Relaxed structures: Ti2Ru3Sb2

In Ti2Ru3Sb2, every Sb atom was replaced by P or Bi. Each began in the structure of Ti2Ru3Sb2, and the atoms and the lattice relaxed within its symmetry.

Ti2Ru3Sb2 (R3m), relaxed in HSE06:
{"group": "R3m", "cell": {"a": 4.351, "c": 21.142}, "sites": [["Ru", "3a", 0, 0, 0.124], ["Ru", "3a", 0, 0, 0.6182], ["Ru", "3a", 0, 0, 0.8721], ["Sb", "3a", 0, 0, 0.2528], ["Sb", "3a", 0, 0, 0.7422], ["Ti", "3a", 0, 0, 0.4921], ["Ti", "3a", 0, 0, 0.9998]]}

Ti2Ru3Sb2 (R3m), relaxed in r2SCAN+SOC:
{"group": "R3m", "cell": {"a": 4.375, "c": 21.271}, "sites": [["Ru", "3a", 0, 0, 0.1279], ["Ru", "3a", 0, 0, 0.3817], ["Ru", "3a", 0, 0, 0.8761], ["Sb", "3a", 0, 0, 0.2577], ["Sb", "3a", 0, 0, 0.7474], ["Ti", "3a", 0, 0, 0.0002], ["Ti", "3a", 0, 0, 0.5077]]}

Ti2Ru3P2 (R3m), relaxed in PBEsol:
{"group": "R3m", "cell": {"a": 4.099, "c": 20.07}, "sites": [["P", "3a", 0, 0, 0.2528], ["P", "3a", 0, 0, 0.7413], ["Ru", "3a", 0, 0, 0.1238], ["Ru", "3a", 0, 0, 0.6191], ["Ru", "3a", 0, 0, 0.8737], ["Ti", "3a", 0, 0, 0.0025], ["Ti", "3a", 0, 0, 0.4883]]}

Ti2Ru3P2 (R3m), relaxed in r2SCAN:
{"group": "R3m", "cell": {"a": 4.117, "c": 20.201}, "sites": [["P", "3a", 0, 0, 0.2527], ["P", "3a", 0, 0, 0.7412], ["Ru", "3a", 0, 0, 0.1235], ["Ru", "3a", 0, 0, 0.6192], ["Ru", "3a", 0, 0, 0.8737], ["Ti", "3a", 0, 0, 0.0022], ["Ti", "3a", 0, 0, 0.4889]]}

Ti2Ru3P2 (R3m), relaxed in r2SCAN+SOC:
{"group": "R3m", "cell": {"a": 4.117, "c": 20.201}, "sites": [["P", "3a", 0, 0, 0.2527], ["P", "3a", 0, 0, 0.7412], ["Ru", "3a", 0, 0, 0.1236], ["Ru", "3a", 0, 0, 0.6191], ["Ru", "3a", 0, 0, 0.8737], ["Ti", "3a", 0, 0, 0.0022], ["Ti", "3a", 0, 0, 0.4889]]}

Ti2Ru3Bi2 (R3m), relaxed in r2SCAN+SOC:
{"group": "R3m", "cell": {"a": 4.464, "c": 21.625}, "sites": [["Bi", "3a", 0, 0, 0.2581], ["Bi", "3a", 0, 0, 0.7463], ["Ru", "3a", 0, 0, 0.1278], ["Ru", "3a", 0, 0, 0.3827], ["Ru", "3a", 0, 0, 0.8753], ["Ti", "3a", 0, 0, 0.0017], ["Ti", "3a", 0, 0, 0.5067]]}

Ti2Ru3Bi2 (R3m), held on the lattice of Ti2Ru3Sb2, relaxed in HSE06:
{"group": "R3m", "cell": {"a": 4.351, "c": 21.142}, "sites": [["Bi", "3a", 0, 0, 0.2585], ["Bi", "3a", 0, 0, 0.7456], ["Ru", "3a", 0, 0, 0.1282], ["Ru", "3a", 0, 0, 0.3824], ["Ru", "3a", 0, 0, 0.8756], ["Ti", "3a", 0, 0, 0.0006], ["Ti", "3a", 0, 0, 0.5076]]}

Ti2Ru3Bi2 (R3m), held on the lattice of Ti2Ru3Sb2, relaxed in PBEsol:
{"group": "R3m", "cell": {"a": 4.354, "c": 21.134}, "sites": [["Bi", "3a", 0, 0, 0.2547], ["Bi", "3a", 0, 0, 0.7413], ["Ru", "3a", 0, 0, 0.1245], ["Ru", "3a", 0, 0, 0.6174], ["Ru", "3a", 0, 0, 0.8718], ["Ti", "3a", 0, 0, 0.4922], ["Ti", "3a", 0, 0, 0.9995]]}

Ti2Ru3Bi2 (R3m), held on the lattice of Ti2Ru3Sb2, relaxed in r2SCAN:
{"group": "R3m", "cell": {"a": 4.375, "c": 21.271}, "sites": [["Bi", "3a", 0, 0, 0.2543], ["Bi", "3a", 0, 0, 0.7415], ["Ru", "3a", 0, 0, 0.1243], ["Ru", "3a", 0, 0, 0.6177], ["Ru", "3a", 0, 0, 0.8718], ["Ti", "3a", 0, 0, 0.4925], ["Ti", "3a", 0, 0, 0.9993]]}

Ti2Ru3Bi2 (R3m), held on the lattice of Ti2Ru3Sb2, relaxed in r2SCAN+SOC:
{"group": "R3m", "cell": {"a": 4.375, "c": 21.271}, "sites": [["Bi", "3a", 0, 0, 0.2544], ["Bi", "3a", 0, 0, 0.7415], ["Ru", "3a", 0, 0, 0.1244], ["Ru", "3a", 0, 0, 0.6176], ["Ru", "3a", 0, 0, 0.8718], ["Ti", "3a", 0, 0, 0.4925], ["Ti", "3a", 0, 0, 0.9992]]}
